LaLuNi2Sn (Cmmm)

LaLuNi2Sn was built from La2Ni2Sn (P4/mbm) by replacing 50% of the La by Lu in an ordered pattern.

Method
VASP relaxed the cell in r2SCAN, with PBE PAW potentials (Ni, Sn_d, La, Lu), a 500 eV cutoff, Gaussian smearing of 0.1 eV. That geometry also served for the hybrid HSE06 (VASP). A copy was also relaxed with PBEsol (VASP) and the machine-learned potential PET-OMat-S.

Computing times, on virtual CPUs of a shared Intel Xeon server
Method | k-points | One run
r2SCAN (VASP) | 4×4×8 | 2.6 min on 12 CPUs
PBEsol (VASP) | 4×4×8 | 2.3 min on 6 CPUs
MS0 (VASP) | 4×4×8 | 6.3 min on 8 CPUs
HSE06 (VASP) | 4×4×8 | 48 min on 16 CPUs
HSE12 (VASP) | 4×4×8 | 69 min on 16 CPUs
PET-OMat-S | n/a | under 1 s on 1 CPU
One run is the wall time to compute the 10-atom cell from scratch, at fixed geometry with those k-points, plus any analysis of its bands, orbitals and charges, which differs between methods. HSE06 (VASP) takes its exact exchange from every second k-point along each axis. HSE12 (VASP) takes its exact exchange from every second k-point along each axis.

The properties listed below are for a state with no moment on Ni. HSE06 tends to make a metal's bands too wide and its moments too large, so a GGA is often nearer to measurement. The density of states is a broadened average over interpolated bands, and can be 20% or more from the value at the Fermi level itself.

Properties
Formation energy (eV/atom): r2SCAN gives −0.531, PBEsol gives −0.557, PET-OMat-S gives −0.557
Volume per atom (Å³): r2SCAN gives 20.39, PBEsol gives 19.73, PET-OMat-S gives 20.58
Bulk modulus (GPa): PET-OMat-S gives 79
Density of states within 0.4 eV of E_F (states/eV per atom): r2SCAN gives 0.62, HSE06 gives 0.41, PBEsol gives 0.65

It has no band gap in r2SCAN. It has none in HSE06 or HSE12 either.

Stability
At 0 K, PET-OMat-S finds no imaginary vibration in a supercell of 20 atoms. Its r2SCAN energy of mixing from La2Ni2Sn and Lu2Ni2Sn in the P4/mbm structure is +34 meV/atom.

Structure
The crystal is orthorhombic (Cmmm). Its primitive cell in POSCAR format:
LaLuNi2Sn
1.0
7.385 0.1443 0
0.1443 7.385 0
0 0 3.7401
Ni Sn Lu La
4 2 2 2
Direct
0.3677 0.8677 0.5
0.6323 0.1323 0.5
0.1167 0.3833 0.5
0.8833 0.6167 0.5
0 0 0.5
0.5 0.5 0.5
0.1703 0.6703 0
0.8297 0.3297 0
0.3249 0.1751 0
0.6751 0.8249 0